Computed properties of Hg5Mg2S7 (R-3m)

Hg5Mg2S7 was derived from Hg5Zn2Te7 (R-3m; itself made from HgTe by substitution) by replacing Zn by Mg, then replacing Te by S.

Method
Structure relaxed by r2SCAN in the program VASP. Relaxed separately: PBEsol (VASP) and the machine-learned potential SevenNet-l3i5.

Computing times, on virtual CPUs of a shared Intel Xeon server
Method | k-points | One run
r2SCAN (VASP) | 10×10×10 | 3.2 min on 16 CPUs
PBEsol (VASP) | 10×10×10 | 2 min on 12 CPUs
SevenNet-l3i5 | n/a | under 1 s on 1 CPU
One run is the wall time to compute the 14-atom cell from scratch, at fixed geometry with those k-points, plus any analysis of its bands, orbitals and charges, which differs between methods.

A machine-learned potential finds that this structure, once disturbed, distorts and gains at least 91 meV per atom. In a related crystal, the density of states within 0.4 eV of E_F still moved on a denser k-mesh. The formation energy's elemental references include the S8 molecule. The density of states is a broadened average over interpolated bands, and can be 20% or more from the value at the Fermi level itself.

Properties
Formation energy (eV/atom): r2SCAN gives −0.482, PBEsol gives −0.435, SevenNet-l3i5 gives −0.355
Volume per atom (Å³): r2SCAN gives 20.19, PBEsol gives 19.63, SevenNet-l3i5 gives 20.71
Density of states within 0.4 eV of E_F (states/eV per atom): r2SCAN gives 0.31, PBEsol gives 0.31

It has no band gap in r2SCAN, and the states at the Fermi level are mainly S p.

Stability
At 0 K, SevenNet-l3i5 finds it unstable, with imaginary vibration at the zone centre (down to 95i cm⁻¹).

Structure
The crystal is trigonal (R-3m). Its primitive cell in POSCAR format:
Hg5Mg2S7
1.0
1.9182 3.3224 0
-1.9182 3.3224 0
0 -2.215 22.1736
Mg S Hg
2 7 5
Direct
0.3554 0.3554 0.0662
0.6446 0.6446 0.9338
0.4263 0.4263 0.279
0.7101 0.7101 0.1304
0 0 0
0.2899 0.2899 0.8696
0.5737 0.5737 0.721
0.8579 0.8579 0.5737
0.1421 0.1421 0.4263
0.7843 0.7843 0.3529
0.0687 0.0687 0.2061
0.9313 0.9313 0.7939
0.2157 0.2157 0.6471
0.5 0.5 0.5